Relaxed structures: VTeSe4

Sheets with different numbers of layers were taken from layered VTeSe4, stacked as in the bulk. Each sheet stands free in vacuum, and its atoms and in-plane lattice relaxed.

VTeSe4 (P-1), relaxed in rVV10:
{"group": "P-1", "cell": {"a": 6.334, "b": 7.097, "c": 7.27, "alpha": 100.07, "beta": 103.77, "gamma": 100.8}, "sites": [["Se", "2i", 0.0428, 0.3884, 0.7391], ["Se", "2i", 0.0944, 0.8028, 0.605], ["Se", "2i", 0.3985, 0.3945, 0.1997], ["Se", "2i", 0.4765, 0.2547, 0.6113], ["Te", "2i", 0.2111, 0.9557, 0.0432], ["V", "2i", 0.2501, 0.5023, 0.4967]]}

A sheet of VTeSe4 (P-1), 1 layer, relaxed in r2SCAN+D3(BJ):
12
Lattice="8.9673 0.0417 0 -2.0086 5.6144 0 0 0 16.925" pbc="T T F"
Se 3.965 3.006 6.499
Se 1.986 5.465 6.499
Se 6.175 0.651 7.419
Se 1.773 2.242 7.419
Te -1.585 4.431 7.905
V 3.972 1.421 8.462
V 2.986 4.235 8.462
Te -0.423 1.184 9.02
Se 5.186 3.414 9.506
Se 0.784 5.005 9.506
Se 4.972 0.191 10.426
Se 2.993 2.65 10.426

A sheet of VTeSe4 (P-1), 1 layer, relaxed in rVV10:
12
Lattice="9.1376 0.0696 0 -2.0296 5.673 0 0 0 16.925" pbc="T T F"
Se 4.065 3.058 6.466
Se 2.026 5.527 6.466
Se 6.29 0.677 7.394
Se 1.817 2.276 7.394
Te -1.59 4.443 7.924
V 4.052 1.45 8.462
V 3.056 4.293 8.462
Te -0.44 1.23 9.001
Se 5.291 3.467 9.531
Se 0.818 5.066 9.531
Se 5.082 0.215 10.459
Se 3.043 2.685 10.459

A sheet of VTeSe4 (P-1), 2 layers, relaxed in r2SCAN+D3(BJ):
24
Lattice="8.9757 0.038 0 -2.0117 5.6763 0 0 0 22.4366" pbc="T T F"
Se 3.976 3.043 6.407
Se 1.978 5.517 6.408
Se 6.161 0.633 7.293
Se 1.794 2.279 7.301
Te -1.584 4.483 7.821
V 3.979 1.436 8.347
V 2.988 4.281 8.371
Te -0.423 1.198 8.879
Se 5.18 3.433 9.408
Se 0.803 5.083 9.413
Se 4.986 0.202 10.306
Se 2.998 2.668 10.318
Se -0.39 2.871 12.119
Se 6.597 5.376 12.131
Se 1.805 0.457 13.024
Se 6.404 2.145 13.028
Te 3.031 4.341 13.557
V -0.38 1.258 14.066
V -1.371 4.103 14.09
Te 4.192 1.056 14.616
Se 0.814 3.261 15.136
Se 5.423 4.945 15.144
Se 0.63 0.022 16.029
Se 7.608 2.534 16.029

A sheet of VTeSe4 (P-1), 2 layers, relaxed in rVV10:
24
Lattice="9.1436 0.0737 0 -2.027 5.7299 0 0 0 22.4366" pbc="T T F"
Se 4.076 3.089 6.365
Se 2.025 5.572 6.365
Se 6.28 0.657 7.266
Se 1.837 2.308 7.275
Te -1.583 4.487 7.816
V 4.06 1.46 8.34
V 3.064 4.332 8.367
Te 8.705 1.311 8.858
Se 5.298 3.482 9.418
Se 0.837 5.132 9.424
Se 5.092 0.223 10.343
Se 3.055 2.698 10.356
Se -0.376 2.912 12.081
Se 6.73 5.46 12.094
Se 1.842 0.478 13.013
Se 6.524 2.201 13.018
Te 3.117 4.372 13.579
V -0.385 1.278 14.07
V -1.381 4.149 14.097
Te 4.262 1.123 14.621
Se 0.841 3.302 15.161
Se 5.542 5.026 15.171
Se 0.653 0.037 16.071
Se 7.746 2.594 16.072
